Relaxed structures: NbCo3Si4

In NbCo3Si4, every Co atom was replaced by Ni, Ru or Ir. Each began in the structure of NbCo3Si4, and the atoms and the lattice relaxed within its symmetry.

NbNi3Si4 (R3), relaxed in PBEsol:
{"group": "R3", "cell": {"a": 6.416, "c": 8.411}, "sites": [["Nb", "3a", 0, 0, 0.1387], ["Ni", "9b", 0.023, 0.7779, 0.6203], ["Si", "3a", 0, 0, 0.8379], ["Si", "9b", 0.116, 0.4125, 0.0542]]}

NbIr3Si4 (R3), relaxed in PBEsol:
{"group": "R3", "cell": {"a": 6.784, "c": 8.438}, "sites": [["Ir", "9b", 0.0033, 0.7549, 0.6244], ["Nb", "3a", 0, 0, 0.1303], ["Si", "3a", 0, 0, 0.8353], ["Si", "9b", 0.1175, 0.403, 0.0537]]}

NbIr3Si4 (R3), relaxed in HSE06:
{"group": "R3", "cell": {"a": 6.861, "c": 8.374}, "sites": [["Ir", "9b", 0.0917, 0.6784, 0.2947], ["Nb", "3a", 0, 0, 0.1263], ["Si", "3a", 0, 0, 0.8331], ["Si", "9b", 0.1137, 0.3928, 0.0522]]}

NbRu3Si4 (R3), held on the lattice of NbCo3Si4, relaxed in r2SCAN:
{"group": "R3", "cell": {"a": 6.407, "c": 8.232}, "sites": [["Nb", "3a", 0, 0, 0.1348], ["Ru", "9b", 0.0227, 0.7551, 0.619], ["Si", "3a", 0, 0, 0.8334], ["Si", "9b", 0.1109, 0.4149, 0.0583]]}

NbRu3Si4 (R3), held on the lattice of NbCo3Si4, relaxed in PBEsol:
{"group": "R3", "cell": {"a": 6.401, "c": 8.192}, "sites": [["Nb", "3a", 0, 0, 0.1358], ["Ru", "9b", 0.023, 0.7555, 0.6189], ["Si", "3a", 0, 0, 0.8341], ["Si", "9b", 0.1093, 0.4127, 0.0578]]}
